Crystal record: Hg4S3Se (P-4m2)

This crystal was derived from Zn4S3Se (P-4m2; itself made from ZnS by substitution) by replacing Zn by Hg.

PBEsol: plane-wave DFT (VASP), gave the structure
HSE06: hybrid DFT (VASP), at the PBEsol geometry
MACE-MPA-0: machine-learned potential, relaxed for itself
r2SCAN: meta-GGA DFT (GPAW), relaxed for itself

Computing times, on virtual CPUs of a shared Intel Xeon server
Method | k-points | One run
PBEsol (VASP) | 6×6×2 | not given
r2SCAN (GPAW) | 6×6×2 | 5.2 min on 6 CPUs
HSE06 (VASP) | 3×3×1 | not given
B3PW91 (VASP) | 3×3×1 | not given
MACE-MPA-0 | n/a | under 1 s on 1 CPU
One run is the wall time to compute the 8-atom cell from scratch, at fixed geometry with those k-points, plus any analysis of its bands, orbitals and charges, which differs between methods.

Spin-orbit coupling is left out of the properties listed below, though the crystal holds Hg. The formation energy's elemental references include the S8 molecule.

Tetragonal, P-4m2 (No. 115), with a = 4.210 Å, c = 11.893 Å
S 1c (1/2, 1/2, 1/2), 2e (0, 0, 0.2565)
Hg 2g (0, 1/2, 0.1347), 2g (1/2, 0, 0.3784)
Se 1b (1/2, 1/2, 0)

At 0 K, PBEsol finds no imaginary vibration at the zone centre, though local-orbital PBEsol in the program SIESTA finds a vibration that is very soft or unstable.

Property | Method and value
Band gap (eV) | PBEsol gives 0.00, HSE06 gives 0.28, r2SCAN gives 0.00
Formation energy (eV/atom) | PBEsol gives −0.178, MACE-MPA-0 gives −0.154
Volume per atom (Å³) | PBEsol gives 26.35, MACE-MPA-0 gives 28.09, r2SCAN gives 27.14
Bulk modulus (GPa) | PBEsol gives 58, MACE-MPA-0 gives 46
Shear modulus (GPa) | PBEsol gives 15, MACE-MPA-0 gives 14
Debye temperature from elasticity (K) | PBEsol gives 157, MACE-MPA-0 gives 153

It has no band gap in PBEsol. In GPAW, PBEsol gives a formation energy of −0.222 eV/atom.